Relaxed structures: Ag2InSbSe4

Biaxial strain was applied to Ag2InSbSe4 in the (001) plane. Positive strain is tensile. The atoms and the rest of the lattice relaxed, so that the only stress is the imposed one.

Ag2InSbSe4 (I-4m2), unstable to distortion according to a learned potential, relaxed in r2SCAN (VASP):
{"group": "I-4m2", "cell": {"a": 5.656, "c": 11.547}, "sites": [["Ag", "2a", 0, 0, 0], ["Ag", "2d", 0, 0.5, 0.75], ["In", "2b", 0, 0, 0.5], ["Sb", "2c", 0, 0.5, 0.25], ["Se", "4e", 0, 0, 0.2584], ["Se", "4f", 0, 0.5, 0.0025]]}

Ag2InSbSe4 (I-4m2), unstable to distortion according to a learned potential, relaxed in PBEsol (VASP):
{"group": "I-4m2", "cell": {"a": 5.605, "c": 11.308}, "sites": [["Ag", "2a", 0, 0, 0], ["Ag", "2d", 0, 0.5, 0.75], ["In", "2b", 0, 0, 0.5], ["Sb", "2c", 0, 0.5, 0.25], ["Se", "4e", 0, 0, 0.2515], ["Se", "4f", 0, 0.5, 0.5017]]}

Ag2InSbSe4 (I-4m2), -1% biaxial strain in the (001) plane, relaxed in r2SCAN (VASP):
{"group": "I-4m2", "cell": {"a": 5.599, "c": 11.655}, "sites": [["Ag", "2a", 0, 0, 0], ["Ag", "2d", 0, 0.5, 0.75], ["In", "2b", 0, 0, 0.5], ["Sb", "2c", 0, 0.5, 0.25], ["Se", "4e", 0, 0, 0.2589], ["Se", "4f", 0, 0.5, 0.0039]]}

Ag2InSbSe4 (I-4m2), -1% biaxial strain in the (001) plane, relaxed in PBEsol (VASP):
{"group": "I-4m2", "cell": {"a": 5.548, "c": 11.399}, "sites": [["Ag", "2a", 0, 0, 0], ["Ag", "2d", 0, 0.5, 0.75], ["In", "2b", 0, 0, 0.5], ["Sb", "2c", 0, 0.5, 0.25], ["Se", "4e", 0, 0, 0.2521], ["Se", "4f", 0, 0.5, 0.5006]]}

Ag2InSbSe4 (I-4m2), -0.5% biaxial strain in the (001) plane, relaxed in r2SCAN (VASP):
{"group": "I-4m2", "cell": {"a": 5.627, "c": 11.601}, "sites": [["Ag", "2a", 0, 0, 0], ["Ag", "2d", 0, 0.5, 0.75], ["In", "2b", 0, 0, 0.5], ["Sb", "2c", 0, 0.5, 0.25], ["Se", "4e", 0, 0, 0.2587], ["Se", "4f", 0, 0.5, 0.0032]]}

Ag2InSbSe4 (I-4m2), -0.5% biaxial strain in the (001) plane, relaxed in PBEsol (VASP):
{"group": "I-4m2", "cell": {"a": 5.576, "c": 11.352}, "sites": [["Ag", "2a", 0, 0, 0], ["Ag", "2d", 0, 0.5, 0.75], ["In", "2b", 0, 0, 0.5], ["Sb", "2c", 0, 0.5, 0.25], ["Se", "4e", 0, 0, 0.2518], ["Se", "4f", 0, 0.5, 0.5012]]}

Ag2InSbSe4 (I-4m2), +0.5% biaxial strain in the (001) plane, relaxed in r2SCAN (VASP):
{"group": "I-4m2", "cell": {"a": 5.683, "c": 11.498}, "sites": [["Ag", "2a", 0, 0, 0], ["Ag", "2d", 0, 0.5, 0.75], ["In", "2b", 0, 0, 0.5], ["Sb", "2c", 0, 0.5, 0.25], ["Se", "4e", 0, 0, 0.2581], ["Se", "4f", 0, 0.5, 0.0018]]}

Ag2InSbSe4 (I-4m2), +0.5% biaxial strain in the (001) plane, relaxed in PBEsol (VASP):
{"group": "I-4m2", "cell": {"a": 5.632, "c": 11.267}, "sites": [["Ag", "2a", 0, 0, 0], ["Ag", "2d", 0, 0.5, 0.75], ["In", "2b", 0, 0, 0.5], ["Sb", "2c", 0, 0.5, 0.25], ["Se", "4e", 0, 0, 0.2513], ["Se", "4f", 0, 0.5, 0.5022]]}

Ag2InSbSe4 (I-4m2), +1% biaxial strain in the (001) plane, relaxed in r2SCAN (VASP):
{"group": "I-4m2", "cell": {"a": 5.712, "c": 11.447}, "sites": [["Ag", "2a", 0, 0, 0], ["Ag", "2d", 0, 0.5, 0.75], ["In", "2b", 0, 0, 0.5], ["Sb", "2c", 0, 0.5, 0.25], ["Se", "4e", 0, 0, 0.2578], ["Se", "4f", 0, 0.5, 0.0012]]}

Ag2InSbSe4 (I-4m2), +1% biaxial strain in the (001) plane, relaxed in PBEsol (VASP):
{"group": "I-4m2", "cell": {"a": 5.66, "c": 11.228}, "sites": [["Ag", "2a", 0, 0, 0], ["Ag", "2d", 0, 0.5, 0.75], ["In", "2b", 0, 0, 0.5], ["Sb", "2c", 0, 0.5, 0.25], ["Se", "4e", 0, 0, 0.251], ["Se", "4f", 0, 0.5, 0.5027]]}

Ag2InSbSe4 (I-4m2), +1% biaxial strain in the (001) plane, other dimensions held, relaxed in r2SCAN (VASP):
{"group": "I-4m2", "cell": {"a": 5.712, "c": 11.549}, "sites": [["Ag", "2a", 0, 0, 0], ["Ag", "2d", 0, 0.5, 0.75], ["In", "2b", 0, 0, 0.5], ["Sb", "2c", 0, 0.5, 0.25], ["Se", "4e", 0, 0, 0.2589], ["Se", "4f", 0, 0.5, 0.0023]]}

Ag2InSbSe4 (I-4m2), +1% biaxial strain in the (001) plane, other dimensions held, relaxed in PBEsol (VASP):
{"group": "I-4m2", "cell": {"a": 5.66, "c": 11.309}, "sites": [["Ag", "2a", 0, 0, 0], ["Ag", "2d", 0, 0.5, 0.75], ["In", "2b", 0, 0, 0.5], ["Sb", "2c", 0, 0.5, 0.25], ["Se", "4e", 0, 0, 0.2516], ["Se", "4f", 0, 0.5, 0.502]]}
